Relaxed structures: Sc2AgGa

Films of Sc2AgGa with (110) faces were cut to different thicknesses. Each has the bulk's composition, and bare surfaces. The in-plane lattice was held at the bulk's, and all atoms relaxed.

Sc2AgGa (P4/mmm), relaxed in r2SCAN+SOC:
{"group": "P4/mmm", "cell": {"a": 3.339, "c": 6.93}, "sites": [["Ag", "1c", 0.5, 0.5, 0], ["Ga", "1d", 0.5, 0.5, 0.5], ["Sc", "2g", 0, 0, 0.2544]]}

The (110) surface of Sc2AgGa (P4/mmm), 4.7 Å film, relaxed in r2SCAN:
8
Lattice="6.9326 0 0 0 4.7229 0 0 0 15.331" pbc="T T F"
Ga 3.466 0 6.221
Sc 1.932 2.361 6.489
Sc 5.001 2.361 6.489
Ag 0 0 6.791
Ag 0 2.361 8.54
Sc 1.932 0 8.842
Sc 5.001 0 8.842
Ga 3.466 2.361 9.11

The (110) surface of Sc2AgGa (P4/mmm), 4.7 Å film, relaxed in PBEsol:
8
Lattice="6.9137 0 0 0 4.662 0 0 0 15.331" pbc="T T F"
Ga 3.457 0 6.278
Sc 1.907 2.331 6.491
Sc 5.007 2.331 6.491
Ag 0 0 6.799
Ag 0 2.331 8.532
Sc 1.907 0 8.84
Sc 5.007 0 8.84
Ga 3.457 2.331 9.053

The (110) surface of Sc2AgGa (P4/mmm), 4.7 Å film, relaxed in r2SCAN+SOC:
8
Lattice="6.9306 0 0 0 4.7223 0 0 0 15.331" pbc="T T F"
Ga 3.465 0 6.222
Sc 1.93 2.361 6.489
Sc 5.001 2.361 6.489
Ag 0 0 6.793
Ag 0 2.361 8.538
Sc 1.93 0 8.842
Sc 5.001 0 8.842
Ga 3.465 2.361 9.109

The (110) surface of Sc2AgGa (P4/mmm), 7.0 Å film, relaxed in r2SCAN:
12
Lattice="6.9326 0 0 0 4.7229 0 0 0 17.662" pbc="T T F"
Ga 3.466 0 6.285
Sc 1.84 2.361 6.465
Sc 5.093 2.361 6.465
Ag 0 0 6.727
Sc 1.804 0 8.831
Sc 5.129 0 8.831
Ag 0 2.361 8.831
Ga 3.466 2.361 8.831
Ag 0 0 10.935
Sc 1.84 2.361 11.197
Sc 5.093 2.361 11.197
Ga 3.466 0 11.377

The (110) surface of Sc2AgGa (P4/mmm), 7.0 Å film, relaxed in PBEsol:
12
Lattice="6.9137 0 0 0 4.662 0 0 0 17.662" pbc="T T F"
Ga 3.457 0 6.393
Sc 1.806 2.331 6.49
Sc 5.108 2.331 6.49
Ag 0 0 6.741
Sc 1.781 0 8.831
Sc 5.133 0 8.831
Ag 0 2.331 8.831
Ga 3.457 2.331 8.831
Ag 0 0 10.921
Sc 1.806 2.331 11.172
Sc 5.108 2.331 11.172
Ga 3.457 0 11.269

The (110) surface of Sc2AgGa (P4/mmm), 7.0 Å film, relaxed in r2SCAN+SOC:
12
Lattice="6.9306 0 0 0 4.7223 0 0 0 17.662" pbc="T T F"
Ga 3.465 0 6.286
Sc 1.838 2.361 6.465
Sc 5.093 2.361 6.465
Ag 0 0 6.728
Sc 1.803 0 8.831
Sc 5.128 0 8.831
Ag 0 2.361 8.831
Ga 3.465 2.361 8.831
Ag 0 0 10.934
Sc 1.838 2.361 11.197
Sc 5.093 2.361 11.197
Ga 3.465 0 11.376

The (110) surface of Sc2AgGa (P4/mmm), 9.3 Å film, relaxed in r2SCAN:
16
Lattice="6.9326 0 0 0 4.7229 0 0 0 19.9929" pbc="T T F"
Ga 3.466 0 6.291
Sc 1.842 2.361 6.478
Sc 5.091 2.361 6.478
Ag 0 0 6.674
Sc 1.774 0 8.814
Sc 5.158 0 8.814
Ag 0 2.361 8.791
Ga 3.466 2.361 8.843
Ga 3.466 0 11.15
Ag 0 0 11.202
Sc 1.774 2.361 11.179
Sc 5.158 2.361 11.179
Ag 0 2.361 13.319
Sc 1.842 0 13.514
Sc 5.091 0 13.514
Ga 3.466 2.361 13.702

The (110) surface of Sc2AgGa (P4/mmm), 9.3 Å film, relaxed in PBEsol:
16
Lattice="6.9137 0 0 0 4.662 0 0 0 19.9929" pbc="T T F"
Ga 3.457 0 6.374
Sc 1.817 2.331 6.511
Sc 5.097 2.331 6.511
Ag 0 0 6.724
Sc 1.772 0 8.837
Sc 5.142 0 8.837
Ag 0 2.331 8.797
Ga 3.457 2.331 8.841
Ag 0 0 11.196
Ga 3.457 0 11.152
Sc 1.772 2.331 11.156
Sc 5.142 2.331 11.156
Ag 0 2.331 13.269
Sc 1.817 0 13.482
Sc 5.097 0 13.482
Ga 3.457 2.331 13.619

The (110) surface of Sc2AgGa (P4/mmm), 9.3 Å film, relaxed in r2SCAN+SOC:
16
Lattice="6.9306 0 0 0 4.7223 0 0 0 19.9929" pbc="T T F"
Ga 3.465 0 6.291
Sc 1.84 2.361 6.478
Sc 5.091 2.361 6.478
Ag 0 0 6.675
Sc 1.773 0 8.814
Sc 5.157 0 8.814
Ag 0 2.361 8.789
Ga 3.465 2.361 8.842
Ag 0 0 11.203
Ga 3.465 0 11.151
Sc 1.773 2.361 11.178
Sc 5.157 2.361 11.178
Ag 0 2.361 13.318
Sc 1.84 0 13.515
Sc 5.091 0 13.515
Ga 3.465 2.361 13.702

The (110) surface of Sc2AgGa (P4/mmm), 11.7 Å film, relaxed in r2SCAN:
20
Lattice="6.9326 0 0 0 4.7229 0 0 0 22.3239" pbc="T T F"
Ga 3.466 0 6.262
Sc 1.858 2.361 6.462
Sc 5.075 2.361 6.462
Ag 0 0 6.67
Ag 0 2.361 8.738
Sc 1.777 0 8.811
Sc 5.155 0 8.811
Ga 3.466 2.361 8.844
Ag 0 0 11.162
Ga 3.466 0 11.162
Sc 1.748 2.361 11.162
Sc 5.184 2.361 11.162
Sc 1.777 0 13.513
Sc 5.155 0 13.513
Ga 3.466 2.361 13.48
Ag 0 2.361 13.586
Ag 0 0 15.654
Sc 1.858 2.361 15.862
Sc 5.075 2.361 15.862
Ga 3.466 0 16.062

The (110) surface of Sc2AgGa (P4/mmm), 11.7 Å film, relaxed in PBEsol:
20
Lattice="6.9137 0 0 0 4.662 0 0 0 22.3239" pbc="T T F"
Ga 3.457 0 6.363
Sc 1.828 2.331 6.508
Sc 5.086 2.331 6.508
Ag 0 0 6.727
Sc 1.771 0 8.844
Sc 5.143 0 8.844
Ag 0 2.331 8.769
Ga 3.457 2.331 8.852
Ag 0 0 11.162
Ga 3.457 0 11.162
Sc 1.754 2.331 11.162
Sc 5.16 2.331 11.162
Sc 1.771 0 13.48
Sc 5.143 0 13.48
Ga 3.457 2.331 13.471
Ag 0 2.331 13.555
Ag 0 0 15.597
Sc 1.828 2.331 15.816
Sc 5.086 2.331 15.816
Ga 3.457 0 15.96

The (110) surface of Sc2AgGa (P4/mmm), 11.7 Å film, relaxed in r2SCAN+SOC:
20
Lattice="6.9306 0 0 0 4.7223 0 0 0 22.3239" pbc="T T F"
Ga 3.465 0 6.261
Sc 1.856 2.361 6.461
Sc 5.074 2.361 6.461
Ag 0 0 6.671
Ag 0 2.361 8.737
Sc 1.776 0 8.811
Sc 5.154 0 8.811
Ga 3.465 2.361 8.844
Ag 0 0 11.162
Ga 3.465 0 11.162
Sc 1.747 2.361 11.162
Sc 5.183 2.361 11.162
Sc 1.776 0 13.513
Sc 5.154 0 13.513
Ga 3.465 2.361 13.48
Ag 0 2.361 13.587
Ag 0 0 15.653
Sc 1.856 2.361 15.863
Sc 5.074 2.361 15.863
Ga 3.465 0 16.063
